Relaxed structures: SiO2

In SiO2, every Si atom was replaced by C, Ge or Sn. Each began in the structure of SiO2, and the atoms and the lattice relaxed within its symmetry.

CO2 (C2/c), unstable to distortion according to a learned potential, relaxed in PBE (VASP):
{"group": "C2/c", "cell": {"a": 7.222, "b": 3.944, "c": 7.33, "beta": 113.41}, "sites": [["C", "8f", 0.1877, 0.119, 0.8136], ["O", "4c", 0.25, 0.25, 0], ["O", "4e", 0, 0.0483, 0.25], ["O", "8f", 0.1684, 0.3606, 0.6676]]}

GeO2 (C2/c), unstable to distortion according to a learned potential, relaxed in PBE (VASP):
{"group": "C2/c", "cell": {"a": 9.228, "b": 5.07, "c": 9.284, "beta": 113.38}, "sites": [["Ge", "8f", 0.1884, 0.1154, 0.8133], ["O", "4c", 0.25, 0.25, 0], ["O", "4e", 0, 0.0328, 0.25], ["O", "8f", 0.1763, 0.3606, 0.6733]]}

SnO2 (C2/c), unstable to distortion according to a learned potential, relaxed in PBE (VASP):
{"group": "C2/c", "cell": {"a": 10.018, "b": 5.6, "c": 7.433, "beta": 102.98}, "sites": [["O", "4c", 0.25, 0.25, 0], ["O", "4e", 0, 0.1669, 0.25], ["O", "8f", 0.1851, 0.1849, 0.6274], ["Sn", "8f", 0.1825, 0.034, 0.3553]]}
